Sc4MnRu (Pmmn)

This crystal was modelled from Ti4MnRu (Pmmn) by replacing Ti by Sc.

How was it computed?
Structure relaxed by r2SCAN in the program VASP. Relaxed separately: PBEsol (VASP) and the machine-learned potential PET-OMat-S.

Computing times, on virtual CPUs of a shared Intel Xeon server
Method | k-points | One run
r2SCAN (VASP) | 11×7×3 | 10 min on 16 CPUs
PBEsol (VASP) | 11×7×3 | 4.4 min on 16 CPUs
PET-OMat-S | n/a | under 1 s on 1 CPU
One run is the wall time to compute the 12-atom cell from scratch, at fixed geometry with those k-points, plus any analysis of its bands, orbitals and charges, which differs between methods.

r2SCAN tends to overstate a metal's moments. The formation energy's elemental references include antiferromagnetic fcc Mn. The density of states is a broadened average over interpolated bands, and can be 20% or more from the value at the Fermi level itself. The spins were started parallel, and another order may lie lower.

Where are the atoms?
The crystal is orthorhombic (Pmmn). Its primitive cell in fractional coordinates:
a, b, c = 3.366, 4.848, 14.769 Å; α, β, γ = 90°, 90°, 90°
Sc 0 0 0.035
Sc 0.5 0.5 0.965
Sc 0 0 0.3184
Sc 0.5 0.5 0.6816
Sc 0 0.5 0.1656
Sc 0.5 0 0.8344
Sc 0 0.5 0.4789
Sc 0.5 0 0.5211
Mn 0 0 0.6783
Mn 0.5 0.5 0.3217
Ru 0 0.5 0.8232
Ru 0.5 0 0.1768

What does the calculation predict?
Property | r2SCAN | PBEsol | PET-OMat-S
Formation energy (eV/atom) | −0.255 | −0.133 | −0.162
Spin moment per atom (μB) | 0.63 | 0.39 | n/a
Volume per atom (Å³) | 20.08 | 18.61 | 19.52
Bulk modulus (GPa) | n/a | n/a | 67
Density of states within 0.4 eV of E_F (states/eV per atom) | 0.83 | 1.20 | n/a

It has no band gap in r2SCAN, and the states at the Fermi level are mainly Sc d.

What is known of its stability?
At 0 K, PET-OMat-S finds it unstable, with imaginary vibration in a supercell of 48 atoms (down to 81i cm⁻¹).